Monoclinic C5H3Cl2HgI2As from first principles

C5H3Cl2HgI2As was modelled from C5H3Cl2HgI2N (C2/c) by replacing N by As.

We optimised the atoms and lattice with plane-wave r2SCAN+D3(BJ) in our DFT code, keeping the symmetry. We then ran the hybrid HSE06+D3(BJ) (VASP) on the result.

Computing times, on virtual CPUs of a shared AMD EPYC server
Method | k-points | One run
r2SCAN+D3(BJ) (our DFT code) | 5×5×5 | 2.1 min on 16 CPUs
r2SCAN+D3(BJ) (VASP) | 5×5×5 | not given
HSE06+D3(BJ) (VASP) | 3×3×3 | not given
One run is the wall time to compute the 56-atom cell from scratch, at fixed geometry with those k-points, plus any analysis of its bands, orbitals and charges, which differs between methods.

An atom moved by 1.5 Å as the cell relaxed, so its bonds may not be those that it was built with. Spin-orbit coupling is left out of the properties listed below, though the crystal holds Hg and I. The formation energy's elemental references include diamond-cubic C and the I2 molecule.

Monoclinic, C2/c (No. 15), with a = 29.366 Å, b = 4.317 Å, c = 20.169 Å, β = 108.6°
H 8f (0.1928, 0.085, 0.6818), 8f (0.1665, 0.451, 0.3525), 8f (0.0480, 0.356, 0.1650)
C 8f (0.3322, 0.275, 0.3015), 8f (0.3202, 0.189, 0.2323), 8f (0.3478, 0.007, 0.2025), 8f (0.1070, 0.398, 0.2588), 8f (0.0837, 0.450, 0.1887)
As 8f (0.1099, 0.677, 0.1326)
Cl 8f (0.2655, 0.322, 0.1750), 8f (0.0765, 0.177, 0.3042)
I 8f (0.1848, 0.052, 0.4989), 8f (0.4662, 0.288, 0.0597)
Hg 8f (0.1083, 0.410, 0.4703)

At 0 K, the machine-learned potential MACE-MPA-0+D3(BJ) finds no imaginary vibration at the zone centre.

Property | r2SCAN+D3(BJ) | HSE06+D3(BJ)
Band gap (eV) | 2.24 | 2.91
Formation energy (eV/atom) | −0.103 | n/a
Volume per atom (Å³) | 21.64 | n/a
Harmonic-mean electron mass (m_e) | 1.099 | n/a

In r2SCAN+D3(BJ) the gap is indirect; the valence edge is mainly I p; the conduction edge is mainly I p and Hg s. Local-orbital LDA in the program CP2K disagrees on the volume per atom, giving 19.32 Å³. rVV10 in our DFT code disagrees on the band gap, giving 1.49 eV.